Relaxed structures: Ca3SiO

In Ca3SiO, a fraction x of the Si atoms was replaced by Ge. Every composition used one cell of 10 atoms with 2 of these sites, and the atoms and the lattice relaxed.

Ca3SiO (Imma), relaxed in r2SCAN0 (our DFT code):
{"group": "Imma", "cell": {"a": 6.63, "b": 9.377, "c": 6.645}, "sites": [["Ca", "4e", 0, 0.25, 0.0286], ["Ca", "8g", 0.25, 0.0145, 0.75], ["O", "4a", 0, 0, 0], ["Si", "4e", 0, 0.25, 0.5004]]}

Ca6SiGeO2 (Imm2), relaxed in HSE06 (our DFT code):
{"group": "Imm2", "cell": {"a": 6.655, "b": 9.414, "c": 6.677}, "sites": [["Ca", "2a", 0, 0, 0.0351], ["Ca", "2b", 0, 0.5, 0.9643], ["Ca", "8e", 0.2498, 0.268, 0.2502], ["Ge", "2a", 0, 0, 0.5007], ["O", "4d", 0, 0.25, 0], ["Si", "2b", 0, 0.5, 0.4993]]}

Ca6SiGeO2 (Imm2), relaxed in r2SCAN (our DFT code):
{"group": "Imm2", "cell": {"a": 6.641, "b": 9.396, "c": 6.665}, "sites": [["Ca", "2a", 0, 0, 0.0374], ["Ca", "2b", 0, 0.5, 0.9628], ["Ca", "8e", 0.25, 0.231, 0.75], ["Ge", "2a", 0, 0, 0.5009], ["O", "4d", 0, 0.25, 0], ["Si", "2b", 0, 0.5, 0.4992]]}

Ca6SiGeO2 (Imm2), relaxed in vdW-DF3-opt1 (Quantum ESPRESSO):
{"group": "Imm2", "cell": {"a": 6.585, "b": 9.313, "c": 6.612}, "sites": [["Ca", "2a", 0, 0, 0.0401], ["Ca", "2b", 0, 0.5, 0.9606], ["Ca", "8e", 0.2498, 0.2297, 0.7498], ["Ge", "2a", 0, 0, 0.5012], ["O", "4d", 0, 0.25, 0], ["Si", "2b", 0, 0.5, 0.4991]]}

Ca6SiGeO2 (Imm2), relaxed in LDA (VASP):
{"group": "Imm2", "cell": {"a": 6.515, "b": 9.212, "c": 6.536}, "sites": [["Ca", "2a", 0, 0, 0.0347], ["Ca", "2b", 0, 0.5, 0.9657], ["Ca", "8e", 0.2499, 0.2325, 0.7499], ["Ge", "2a", 0, 0, 0.5007], ["O", "4d", 0, 0.25, 0], ["Si", "2b", 0, 0.5, 0.4994]]}

Ca6SiGeO2 (Imm2), relaxed in r2SCAN0 (our DFT code):
{"group": "Imm2", "cell": {"a": 6.635, "b": 9.385, "c": 6.651}, "sites": [["Ca", "2a", 0, 0, 0.0306], ["Ca", "2b", 0, 0.5, 0.9694], ["Ca", "8e", 0.25, 0.2655, 0.25], ["Ge", "2a", 0, 0, 0.5004], ["O", "4d", 0, 0.25, 0], ["Si", "2b", 0, 0.5, 0.4995]]}

Ca3GeO (Imma), relaxed in vdW-DF3-opt1 (Quantum ESPRESSO):
{"group": "Imma", "cell": {"a": 6.589, "b": 9.32, "c": 6.618}, "sites": [["Ca", "4e", 0, 0.25, 0.0427], ["Ca", "8g", 0.25, 0.0218, 0.75], ["Ge", "4e", 0, 0.25, 0.5015], ["O", "4a", 0, 0, 0]]}

Ca3GeO (Imma), relaxed in LDA (VASP):
{"group": "Imma", "cell": {"a": 6.519, "b": 9.219, "c": 6.542}, "sites": [["Ca", "4e", 0, 0.25, 0.0373], ["Ca", "8g", 0.25, 0.0189, 0.75], ["Ge", "4e", 0, 0.25, 0.5008], ["O", "4a", 0, 0, 0]]}

Ca3GeO (Imma), relaxed in r2SCAN0 (our DFT code):
{"group": "Imma", "cell": {"a": 6.641, "b": 9.393, "c": 6.658}, "sites": [["Ca", "4e", 0, 0.25, 0.0315], ["Ca", "8g", 0.25, 0.0159, 0.75], ["Ge", "4e", 0, 0.25, 0.5005], ["O", "4a", 0, 0, 0]]}
